Relaxed structures: ScPd2In

Films of ScPd2In with (110) faces were cut to different thicknesses. Each has the bulk's composition, and bare surfaces. The in-plane lattice was held at the bulk's, and all atoms relaxed.

ScPd2In (Fm-3m), relaxed in r2SCAN (our DFT code):
{"group": "Fm-3m", "cell": {"a": 6.531}, "sites": [["In", "4b", 0, 0, 0.5], ["Pd", "8c", 0.25, 0.25, 0.25], ["Sc", "4a", 0, 0, 0]]}

ScPd2In (Fm-3m), relaxed in rVV10 (our DFT code):
{"group": "Fm-3m", "cell": {"a": 6.618}, "sites": [["In", "4b", 0, 0, 0.5], ["Pd", "8c", 0.25, 0.25, 0.25], ["Sc", "4a", 0, 0, 0]]}

The (110) surface of ScPd2In (Fm-3m), 4.6 Å film, relaxed in r2SCAN (our DFT code):
8
Lattice="4.6182 0 0 0 6.5311 0 0 0 15.2922" pbc="T T F"
In 2.309 0 6.37
Pd 0 1.578 6.64
Sc 2.309 3.266 6.587
Pd 0 4.953 6.64
Sc 0 0 8.705
Pd 2.309 1.688 8.652
Pd 2.309 4.843 8.652
In 0 3.266 8.922

The (110) surface of ScPd2In (Fm-3m), 4.6 Å film, relaxed in PBEsol (VASP):
8
Lattice="4.5864 0 0 0 6.4861 0 0 0 15.2922" pbc="T T F"
In 2.293 0 6.382
Sc 2.293 3.243 6.568
Pd 0 1.559 6.655
Pd 0 4.928 6.655
Pd 2.293 1.685 8.637
Pd 2.293 4.802 8.637
Sc 0 0 8.724
In 0 3.243 8.91

The (110) surface of ScPd2In (Fm-3m), 4.6 Å film, relaxed in rVV10 (our DFT code):
8
Lattice="4.6795 0 0 0 6.6178 0 0 0 15.2922" pbc="T T F"
In 2.34 0 6.29
Pd 0 1.655 6.598
Sc 2.34 3.309 6.624
Pd 0 4.963 6.598
Sc 0 0 8.668
Pd 2.34 1.654 8.694
Pd 2.34 4.964 8.694
In 0 3.309 9.003

The (110) surface of ScPd2In (Fm-3m), 6.9 Å film, relaxed in r2SCAN (our DFT code):
12
Lattice="4.6182 0 0 0 6.5311 0 0 0 17.5844" pbc="T T F"
In 2.309 0 6.352
Sc 2.309 3.266 6.519
Pd 0 1.559 6.637
Pd 0 4.972 6.637
Sc 0 0 8.792
Pd 2.309 1.632 8.792
In 0 3.266 8.792
Pd 2.309 4.899 8.792
Pd 0 1.559 10.947
Pd 0 4.972 10.947
Sc 2.309 3.266 11.065
In 2.309 0 11.233

The (110) surface of ScPd2In (Fm-3m), 6.9 Å film, relaxed in PBEsol (VASP):
12
Lattice="4.5864 0 0 0 6.4861 0 0 0 17.5844" pbc="T T F"
In 2.293 0 6.374
Sc 2.293 3.243 6.523
Pd 0 1.552 6.646
Pd 0 4.934 6.646
Sc 0 0 8.792
Pd 2.293 1.624 8.792
In 0 3.243 8.792
Pd 2.293 4.862 8.792
Pd 0 1.552 10.939
Pd 0 4.934 10.939
Sc 2.293 3.243 11.061
In 2.293 0 11.21

The (110) surface of ScPd2In (Fm-3m), 6.9 Å film, relaxed in rVV10 (our DFT code):
12
Lattice="4.6795 0 0 0 6.6178 0 0 0 17.5844" pbc="T T F"
In 2.34 0 6.267
Sc 2.34 3.309 6.509
Pd 0 1.604 6.582
Pd 0 5.013 6.582
Sc 0 0 8.792
Pd 2.34 1.632 8.792
In 0 3.309 8.792
Pd 2.34 4.985 8.792
Pd 0 1.604 11.002
Pd 0 5.013 11.002
Sc 2.34 3.309 11.076
In 2.34 0 11.318

The (110) surface of ScPd2In (Fm-3m), 9.2 Å film, relaxed in r2SCAN (our DFT code):
16
Lattice="4.6182 0 0 0 6.5311 0 0 0 19.8766" pbc="T T F"
In 2.309 0 6.357
Pd 0 1.551 6.635
Sc 2.309 3.266 6.555
Pd 0 4.98 6.635
Sc 0 0 8.795
Pd 2.309 1.612 8.763
In 0 3.266 8.775
Pd 2.309 4.919 8.763
In 2.309 0 11.101
Pd 0 1.653 11.113
Sc 2.309 3.266 11.082
Pd 0 4.878 11.113
Pd 2.309 1.714 13.242
Pd 2.309 4.817 13.242
Sc 0 0 13.322
In 0 3.266 13.519

The (110) surface of ScPd2In (Fm-3m), 9.2 Å film, relaxed in PBEsol (VASP):
16
Lattice="4.5864 0 0 0 6.4861 0 0 0 19.8766" pbc="T T F"
In 2.293 0 6.379
Sc 2.293 3.243 6.562
Pd 0 1.542 6.658
Pd 0 4.944 6.658
Sc 0 0 8.81
Pd 2.293 1.606 8.761
In 0 3.243 8.792
Pd 2.293 4.88 8.761
In 2.293 0 11.085
Pd 0 1.637 11.116
Sc 2.293 3.243 11.066
Pd 0 4.849 11.116
Pd 2.293 1.701 13.218
Pd 2.293 4.785 13.218
Sc 0 0 13.315
In 0 3.243 13.498

The (110) surface of ScPd2In (Fm-3m), 9.2 Å film, relaxed in rVV10 (our DFT code):
16
Lattice="4.6795 0 0 0 6.6178 0 0 0 19.8766" pbc="T T F"
In 2.34 0 6.263
Sc 2.34 3.309 6.521
Pd 0 1.603 6.564
Pd 0 5.014 6.564
Pd 2.34 1.634 8.747
Pd 2.34 4.984 8.747
Sc 0 0 8.758
In 0 3.309 8.775
In 2.34 0 11.102
Pd 0 1.675 11.13
Sc 2.34 3.309 11.118
Pd 0 4.943 11.13
Pd 2.34 1.705 13.313
Pd 2.34 4.912 13.313
Sc 0 0 13.355
In 0 3.309 13.614
